Relaxed structures: Sn5Si3

Shear strain was applied to Sn5Si3 between [110] and [001]. The strain is the decrease of the right angle between them, in hundredths of a radian. Only the atoms relaxed in the strained cells.

Sn5Si3 (P-4m2), +1.12% shear strain between [110] and [001], relaxed in r2SCAN (VASP):
{"group": "C2", "cell": {"a": 6.112, "b": 6.111, "c": 12.378, "beta": 90.64}, "sites": [["Si", "2b", 0, 0.9997, 0.5], ["Si", "4c", 0.249, 0.2497, 0.4018], ["Sn", "2a", 0, 0.0018, 0], ["Sn", "4c", 0.0014, 0.501, 0.7178], ["Sn", "4c", 0.2489, 0.7486, 0.1406]]}

Sn5Si3 (P-4m2), +1.12% shear strain between [110] and [001], relaxed in PBEsol (VASP):
{"group": "C2", "cell": {"a": 6.097, "b": 6.097, "c": 12.288, "beta": 90.64}, "sites": [["Si", "2b", 0, 0.9997, 0.5], ["Si", "4c", 0.2489, 0.2496, 0.4034], ["Sn", "2a", 0, 0.0011, 0], ["Sn", "4c", 0.0011, 0.5015, 0.7162], ["Sn", "4c", 0.2496, 0.7486, 0.1414]]}

Sn5Si3 (P-4m2), +2.25% shear strain between [110] and [001], relaxed in r2SCAN (VASP):
{"group": "C2", "cell": {"a": 6.112, "b": 6.111, "c": 12.379, "beta": 91.29}, "sites": [["Si", "2b", 0, 0.9994, 0.5], ["Si", "4c", 0.2479, 0.2495, 0.4018], ["Sn", "2a", 0, 0.0028, 0], ["Sn", "4c", 0.0028, 0.5024, 0.7178], ["Sn", "4c", 0.2485, 0.747, 0.1406]]}

Sn5Si3 (P-4m2), +2.25% shear strain between [110] and [001], relaxed in PBEsol (VASP):
{"group": "C2", "cell": {"a": 6.098, "b": 6.097, "c": 12.289, "beta": 91.29}, "sites": [["Si", "2b", 0, 0.9993, 0.5], ["Si", "4c", 0.2479, 0.2491, 0.4034], ["Sn", "2a", 0, 0.0026, 0], ["Sn", "4c", 0.0022, 0.5028, 0.7162], ["Sn", "4c", 0.249, 0.7472, 0.1414]]}

Sn5Si3 (P-4m2), +3.38% shear strain between [110] and [001], relaxed in r2SCAN (VASP):
{"group": "C2", "cell": {"a": 6.112, "b": 6.111, "c": 12.38, "beta": 91.94}, "sites": [["Si", "2b", 0, 0.9991, 0.5], ["Si", "4c", 0.2469, 0.2493, 0.4018], ["Sn", "2a", 0, 0.0041, 0], ["Sn", "4c", 0.0041, 0.5036, 0.7177], ["Sn", "4c", 0.2477, 0.7455, 0.1407]]}

Sn5Si3 (P-4m2), +3.38% shear strain between [110] and [001], relaxed in PBEsol (VASP):
{"group": "C2", "cell": {"a": 6.098, "b": 6.097, "c": 12.29, "beta": 91.94}, "sites": [["Si", "2b", 0, 0.999, 0.5], ["Si", "4c", 0.2466, 0.2489, 0.4034], ["Sn", "2a", 0, 0.0043, 0], ["Sn", "4c", 0.0041, 0.5041, 0.7162], ["Sn", "4c", 0.2479, 0.7454, 0.1414]]}
